Relaxed structures: Na4SnO4

In Na4SnO4, every Sn atom was replaced by Ge or Pb. Each began in the structure of Na4SnO4, and the atoms and the lattice relaxed within its symmetry.

Na4GeO4 (P-1), relaxed in PBEsol:
{"group": "P-1", "cell": {"a": 5.68, "b": 5.694, "c": 8.598, "alpha": 81.47, "beta": 71.36, "gamma": 68.17}, "sites": [["Ge", "2i", 0.343, 0.7214, 0.7556], ["Na", "2i", 0.0207, 0.2651, 0.434], ["Na", "2i", 0.1093, 0.728, 0.1796], ["Na", "2i", 0.259, 0.2435, 0.0121], ["Na", "2i", 0.4473, 0.2413, 0.6029], ["O", "2i", 0.1397, 0.5306, 0.8049], ["O", "2i", 0.2038, 0.9746, 0.6248], ["O", "2i", 0.3366, 0.4698, 0.3615], ["O", "2i", 0.3526, 0.8454, 0.9284]]}

Na4PbO4 (P-1), relaxed in PBEsol:
{"group": "P-1", "cell": {"a": 5.95, "b": 5.953, "c": 8.989, "alpha": 70.94, "beta": 82.62, "gamma": 68.77}, "sites": [["Na", "2i", 0.2483, 0.2519, 0.005], ["Na", "2i", 0.2538, 0.4351, 0.5911], ["Na", "2i", 0.264, 0.0191, 0.4316], ["Na", "2i", 0.2788, 0.8867, 0.7957], ["O", "2i", 0.0087, 0.8009, 0.3847], ["O", "2i", 0.1576, 0.6513, 0.0269], ["O", "2i", 0.4838, 0.3138, 0.377], ["O", "2i", 0.4893, 0.8834, 0.1957], ["Pb", "2i", 0.2747, 0.6609, 0.229]]}

Na4PbO4 (P-1), held on the lattice of Na4SnO4, relaxed in PBEsol:
{"group": "P-1", "cell": {"a": 5.874, "b": 5.887, "c": 8.847, "alpha": 82.31, "beta": 71.13, "gamma": 68.57}, "sites": [["Na", "2i", 0.0219, 0.2642, 0.4296], ["Na", "2i", 0.1106, 0.7247, 0.2054], ["Na", "2i", 0.2504, 0.2492, 0.0058], ["Na", "2i", 0.4392, 0.2521, 0.5931], ["O", "2i", 0.1137, 0.5104, 0.8043], ["O", "2i", 0.1996, 0.9928, 0.6129], ["O", "2i", 0.3128, 0.4878, 0.3785], ["O", "2i", 0.348, 0.8438, 0.9757], ["Pb", "2i", 0.3401, 0.7243, 0.7716]]}
